Relaxed structures: YGaO3

In YGaO3, one Ga atom in 6 was replaced by Fe or Te. All runs used one cell of 30 atoms, in which the atoms and the lattice relaxed.

YGaO3 (P63cm), relaxed in PBEsol:
{"group": "P6_3cm", "cell": {"a": 6.037, "c": 11.599}, "sites": [["Ga", "6c", 0, 0.3342, 0.2741], ["O", "2a", 0, 0, 0.2963], ["O", "4b", "1/3", "2/3", 0.2551], ["O", "6c", 0, 0.3065, 0.1114], ["O", "6c", 0, 0.3596, 0.4358], ["Y", "2a", 0, 0, 0.4996], ["Y", "4b", "1/3", "2/3", 0.041]]}

Fe substituting for Ga in YGaO3 (P63cm), 1 in 6, spin-polarized, relaxed in PBEsol:
30
Lattice="6.0427 0 0.0038 -3.0213 5.2324 -0.0019 0.0072 0 11.5985" pbc="T T T"
Y 3.018 1.743 0.48
Y -0.003 3.49 0.478
O 1.849 0 1.273
O 5.115 1.602 1.292
O 2.093 3.631 1.29
O 3.032 1.759 2.96
O 0.011 3.474 2.958
Fe 2.023 0 3.181
Ga -1.007 1.748 3.179
Ga 2.014 3.485 3.181
O 6.028 0 3.441
O 2.178 0 5.073
O -1.081 1.883 5.057
O 1.941 3.349 5.058
Y 0.008 0 5.792
Y 3.027 1.744 6.282
Y 0.006 3.488 6.28
O 4.203 0 7.093
O 0.93 1.607 7.092
O 3.951 3.626 7.094
O 3.026 1.742 8.759
O 0.004 3.491 8.757
Ga 4.029 0 8.981
Ga 1.015 1.75 8.98
Ga 4.036 3.483 8.981
O 0.008 0 9.235
O 3.878 0 10.855
O 1.088 1.887 10.855
O 4.11 3.345 10.857
Y 6.048 0 11.592

Fe substituting for Ga in YGaO3 (P63cm), 1 in 6, spin-polarized, relaxed in r2SCAN:
30
Lattice="6.0588 0 0.0015 -3.0294 5.2466 -0.0008 0.0029 0 11.6345" pbc="T T T"
Y 3.029 1.749 0.469
Y -0.001 3.498 0.468
O 1.861 0 1.276
O 5.128 1.609 1.303
O 2.099 3.637 1.303
O 3.041 1.766 2.98
O 0.011 3.481 2.979
Fe 2.027 0 3.189
Ga -1.011 1.753 3.187
Ga 2.018 3.493 3.188
O 6.04 0 3.442
O 2.176 0 5.089
O -1.086 1.886 5.062
O 1.943 3.36 5.063
Y 0.002 0 5.816
Y 3.031 1.749 6.298
Y 0.002 3.498 6.297
O 4.207 0 7.125
O 0.93 1.614 7.125
O 3.959 3.633 7.125
O 3.03 1.746 8.799
O 0.001 3.5 8.798
Ga 4.036 0 9.006
Ga 1.014 1.754 9.005
Ga -2.015 3.493 9.005
O 0.005 0 9.254
O 3.889 0 10.876
O 1.087 1.889 10.876
O 4.117 3.357 10.876
Y 6.061 0 11.625

Fe substituting for Ga in YGaO3 (P63cm), 1 in 6, spin-polarized, relaxed in HSE06:
30
Lattice="6.056 0 0.0007 -3.028 5.2443 -0.0004 0.0013 0 11.609" pbc="T T T"
Y 3.028 1.748 0.462
Y 0 3.496 0.462
O 1.868 0 1.268
O 5.123 1.614 1.297
O 2.095 3.63 1.297
O 3.036 1.76 2.977
O 0.008 3.485 2.976
Fe 2.025 0 3.181
Ga -1.011 1.753 3.18
Ga 2.017 3.492 3.18
O 6.043 0 3.433
O 2.168 0 5.082
O -1.084 1.88 5.054
O 1.944 3.364 5.054
Y 0.001 0 5.809
Y 3.028 1.747 6.279
Y 0 3.497 6.279
O 4.197 0 7.105
O 0.932 1.619 7.105
O 3.96 3.626 7.105
O 3.028 1.746 8.783
O 0 3.499 8.783
Ga 4.033 0 8.985
Ga 1.013 1.753 8.985
Ga -2.015 3.491 8.985
O 0.004 0 9.233
O 3.892 0 10.855
O 1.083 1.883 10.855
O 4.111 3.361 10.855
Y 0.001 0 11.604

Te substituting for Ga in YGaO3 (P63cm), 1 in 6, spin-polarized, relaxed in PBEsol:
30
Lattice="6.1318 0.0349 -0.0329 -3.036 5.2618 0.0109 -0.0629 -0.0128 11.7242" pbc="T T T"
Y 3.135 1.817 0.322
Y 0.062 3.489 0.498
O 1.93 0.074 1.14
O 5.201 1.616 1.223
O 2.18 3.655 1.252
O 0.101 3.322 2.943
O 3.243 1.93 2.954
Te 1.856 0.346 3.21
Ga -0.967 1.751 3.233
Ga 1.984 3.475 3.217
O 2.746 5.203 3.547
O 4.992 1.925 5.141
O 1.922 3.326 5.166
O 2.088 0.053 5.265
Y 2.97 5.272 5.929
Y 3.014 1.793 6.43
Y -0.047 3.484 6.369
O 0.883 1.615 7.215
O 3.969 3.67 7.181
O 1.138 5.263 7.189
O -0.049 3.527 8.841
O 3.022 1.782 8.883
Ga 0.958 1.774 9.083
Ga -2.061 3.519 9.093
Ga 0.977 5.262 9.075
O 6.064 0.028 9.302
O 1.035 1.903 10.943
O 0.852 5.239 10.941
O -1.961 3.38 10.963
Y 3.021 5.283 11.656
